Relaxed structures: Ag

In pure Ag, every Ag atom was replaced by Al, Ga or Sn. Each began in the structure of Ag, and the atoms and the lattice relaxed within its symmetry.

Ag (Fm-3m), relaxed in AM05 (VASP):
{"group": "Fm-3m", "cell": {"a": 4.053}, "sites": [["Ag", "4a", 0, 0, 0]]}

Ag (Fm-3m), relaxed in rev-vdW-DF2 (CP2K):
{"group": "Fm-3m", "cell": {"a": 4.121}, "sites": [["Ag", "4a", 0, 0, 0]]}

Al (Fm-3m), relaxed in rev-vdW-DF2 (CP2K):
{"group": "Fm-3m", "cell": {"a": 4.049}, "sites": [["Al", "4a", 0, 0, 0]]}

Ga (Fm-3m), unstable to distortion according to a learned potential, relaxed in AM05 (VASP):
{"group": "Fm-3m", "cell": {"a": 4.126}, "sites": [["Ga", "4a", 0, 0, 0]]}

Ga (Fm-3m), unstable to distortion according to a learned potential, relaxed in LAK (VASP):
{"group": "Fm-3m", "cell": {"a": 4.199}, "sites": [["Ga", "4a", 0, 0, 0]]}

Ga (Fm-3m), unstable to distortion according to a learned potential, relaxed in rev-vdW-DF2 (CP2K):
{"group": "Fm-3m", "cell": {"a": 4.253}, "sites": [["Ga", "4a", 0, 0, 0]]}

Sn (Fm-3m), relaxed in AM05 (VASP):
{"group": "Fm-3m", "cell": {"a": 4.724}, "sites": [["Sn", "4a", 0, 0, 0]]}

Sn (Fm-3m), relaxed in rev-vdW-DF2 (CP2K):
{"group": "Fm-3m", "cell": {"a": 4.894}, "sites": [["Sn", "4a", 0, 0, 0]]}
